Relaxed structures: Y2ClF

Films of Y2ClF with (11-20) faces were cut to different thicknesses. Each has the bulk's composition, and bare surfaces. Indices refer to the conventional cell of the ordered crystal (R3m). The in-plane lattice was held at the bulk's, and all atoms relaxed.

The (11-20) surface of Y2ClF (R3m), 3.7 Å film, relaxed in PBE (Quantum ESPRESSO):
8
Lattice="8.3425 0.0406 0 -1.6993 6.2354 0 0 0 14.8497" pbc="T T F"
Cl 6.893 0.427 5.774
Y 2.157 1.683 6.576
Y 4.466 4.444 7.101
F -0.23 5.997 7.349
F 0.62 2.88 7.501
Y 5.316 1.327 7.749
Y 1.307 4.801 8.274
Cl 6.044 3.545 9.075

The (11-20) surface of Y2ClF (R3m), 5.5 Å film, relaxed in PBE (Quantum ESPRESSO):
12
Lattice="8.3425 0.0406 0 -1.6993 6.2354 0 0 0 16.6993" pbc="T T F"
Cl 7.084 0.947 6.334
Y 4.242 4.8 6.554
Y 1.98 1.337 6.655
F -0.034 5.465 6.741
Y 4.909 1.418 8.35
F 0.892 2.359 8.35
Cl 6.082 3.982 8.35
Y 1.434 4.8 8.35
Y 1.98 1.337 10.044
F -0.034 5.465 9.958
Y 4.242 4.8 10.145
Cl 7.084 0.947 10.365

The (11-20) surface of Y2ClF (R3m), 7.4 Å film, relaxed in PBE (Quantum ESPRESSO):
16
Lattice="8.3425 0.0406 0 -1.6993 6.2354 0 0 0 18.549" pbc="T T F"
Cl 7.107 0.839 6.296
Y 4.274 4.678 6.634
F 0.032 5.497 6.617
Y 1.879 1.387 6.709
F 0.784 2.493 8.238
Y 4.988 1.431 8.34
Cl 6.195 3.97 8.334
Y 1.314 4.809 8.394
Cl 7.044 0.853 10.215
Y 2.163 1.691 10.155
Y 4.138 4.549 10.209
F -0.066 5.611 10.311
Y 1.029 4.505 11.84
Y 5.124 1.56 11.915
F 0.882 2.379 11.932
Cl 6.257 3.957 12.253
